Relaxed structures: TiCo

In TiCo, every Ti atom was replaced by Mn, Nb or Ta. Each began in the structure of TiCo, and the atoms and the lattice relaxed within its symmetry.

NbCo (P-6m2), spin-polarized, unstable to distortion according to a learned potential, relaxed in LDA (VASP):
{"group": "P-6m2", "cell": {"a": 2.753, "c": 4.172}, "sites": [["Co", "1d", "1/3", "2/3", 0.5], ["Nb", "1a", 0, 0, 0]]}

MnCo (P-6m2), held on the lattice of TiCo, spin-polarized, relaxed in PBEsol (Quantum ESPRESSO):
{"group": "P-6m2", "cell": {"a": 2.828, "c": 3.756}, "sites": [["Co", "1d", "1/3", "2/3", 0.5], ["Mn", "1a", 0, 0, 0]]}
